Relaxed structures: TiSnPtSe6

Hydrostatic pressure was applied to TiSnPtSe6. The atoms and the lattice relaxed at each pressure.

TiSnPtSe6 (P312), relaxed in LDA (GPAW) (doubtful: it relaxed to a cell whose proportions differ from the given one's by over 8%):
{"group": "P312", "cell": {"a": 6.395, "c": 5.594}, "sites": [["Pt", "1a", 0, 0, 0], ["Se", "6l", 0.0183, 0.3272, 0.2594], ["Sn", "1e", "2/3", "1/3", 0], ["Ti", "1c", "1/3", "2/3", 0]]}

TiSnPtSe6 (P312), relaxed in SCAN+rVV10 (VASP):
{"group": "P312", "cell": {"a": 6.396, "c": 6.134}, "sites": [["Pt", "1a", 0, 0, 0], ["Se", "6l", 0.0145, 0.3238, 0.2409], ["Sn", "1e", "2/3", "1/3", 0], ["Ti", "1c", "1/3", "2/3", 0]]}

TiSnPtSe6 (P312), at 2 GPa, relaxed in r2SCAN+rVV10 (VASP):
{"group": "P312", "cell": {"a": 6.357, "c": 5.88}, "sites": [["Pt", "1a", 0, 0, 0], ["Se", "6l", 0.0135, 0.327, 0.2533], ["Sn", "1e", "2/3", "1/3", 0], ["Ti", "1c", "1/3", "2/3", 0]]}

TiSnPtSe6 (P312), at 2 GPa, relaxed in rev-vdW-DF2 (VASP):
{"group": "P312", "cell": {"a": 6.444, "c": 5.617}, "sites": [["Pt", "1a", 0, 0, 0], ["Se", "6l", 0.0182, 0.3289, 0.2637], ["Sn", "1e", "2/3", "1/3", 0], ["Ti", "1c", "1/3", "2/3", 0]]}

TiSnPtSe6 (P312), at 2 GPa, relaxed in SCAN+rVV10 (VASP):
{"group": "P312", "cell": {"a": 6.346, "c": 5.889}, "sites": [["Pt", "1a", 0, 0, 0], ["Se", "6l", 0.0142, 0.3249, 0.2515], ["Sn", "1e", "2/3", "1/3", 0], ["Ti", "1c", "1/3", "2/3", 0]]}

TiSnPtSe6 (P312), at 4 GPa, relaxed in r2SCAN+rVV10 (VASP):
{"group": "P312", "cell": {"a": 6.329, "c": 5.686}, "sites": [["Pt", "1a", 0, 0, 0], ["Se", "6l", 0.0135, 0.3281, 0.2612], ["Sn", "1e", "2/3", "1/3", 0], ["Ti", "1c", "1/3", "2/3", 0]]}

TiSnPtSe6 (P312), at 4 GPa, relaxed in rev-vdW-DF2 (VASP):
{"group": "P312", "cell": {"a": 6.416, "c": 5.434}, "sites": [["Pt", "1a", 0, 0, 0], ["Se", "6l", 0.0186, 0.3306, 0.2723], ["Sn", "1e", "2/3", "1/3", 0], ["Ti", "1c", "1/3", "2/3", 0]]}

TiSnPtSe6 (P312), at 4 GPa, relaxed in SCAN+rVV10 (VASP):
{"group": "P312", "cell": {"a": 6.321, "c": 5.682}, "sites": [["Pt", "1a", 0, 0, 0], ["Se", "6l", 0.014, 0.3259, 0.2597], ["Sn", "1e", "2/3", "1/3", 0], ["Ti", "1c", "1/3", "2/3", 0]]}

TiSnPtSe6 (P312), at 6 GPa, relaxed in r2SCAN+rVV10 (VASP):
{"group": "P312", "cell": {"a": 6.297, "c": 5.566}, "sites": [["Pt", "1a", 0, 0, 0], ["Se", "6l", 0.0134, 0.329, 0.2668], ["Sn", "1e", "2/3", "1/3", 0], ["Ti", "1c", "1/3", "2/3", 0]]}

TiSnPtSe6 (P312), at 6 GPa, relaxed in rev-vdW-DF2 (VASP):
{"group": "P312", "cell": {"a": 6.374, "c": 5.347}, "sites": [["Pt", "1a", 0, 0, 0], ["Se", "6l", 0.0183, 0.3316, 0.2771], ["Sn", "1e", "2/3", "1/3", 0], ["Ti", "1c", "1/3", "2/3", 0]]}

TiSnPtSe6 (P312), at 6 GPa, relaxed in SCAN+rVV10 (VASP):
{"group": "P312", "cell": {"a": 6.287, "c": 5.568}, "sites": [["Pt", "1a", 0, 0, 0], ["Se", "6l", 0.0138, 0.3269, 0.265], ["Sn", "1e", "2/3", "1/3", 0], ["Ti", "1c", "1/3", "2/3", 0]]}

TiSnPtSe6 (P312), at 8 GPa, relaxed in r2SCAN+rVV10 (VASP):
{"group": "P312", "cell": {"a": 6.266, "c": 5.472}, "sites": [["Pt", "1a", 0, 0, 0], ["Se", "6l", 0.0133, 0.33, 0.2713], ["Sn", "1e", "2/3", "1/3", 0], ["Ti", "1c", "1/3", "2/3", 0]]}

TiSnPtSe6 (P312), at 8 GPa, relaxed in rev-vdW-DF2 (VASP):
{"group": "P312", "cell": {"a": 6.333, "c": 5.285}, "sites": [["Pt", "1a", 0, 0, 0], ["Se", "6l", 0.018, 0.3325, 0.2808], ["Sn", "1e", "2/3", "1/3", 0], ["Ti", "1c", "1/3", "2/3", 0]]}

TiSnPtSe6 (P312), at 8 GPa, relaxed in LDA (GPAW):
{"group": "P312", "cell": {"a": 6.256, "c": 5.143}, "sites": [["Pt", "1a", 0, 0, 0], ["Se", "6l", 0.0182, 0.3322, 0.2835], ["Sn", "1e", "2/3", "1/3", 0], ["Ti", "1c", "1/3", "2/3", 0]]}

TiSnPtSe6 (P312), at 8 GPa, relaxed in SCAN+rVV10 (VASP):
{"group": "P312", "cell": {"a": 6.251, "c": 5.489}, "sites": [["Pt", "1a", 0, 0, 0], ["Se", "6l", 0.0138, 0.3278, 0.2691], ["Sn", "1e", "2/3", "1/3", 0], ["Ti", "1c", "1/3", "2/3", 0]]}
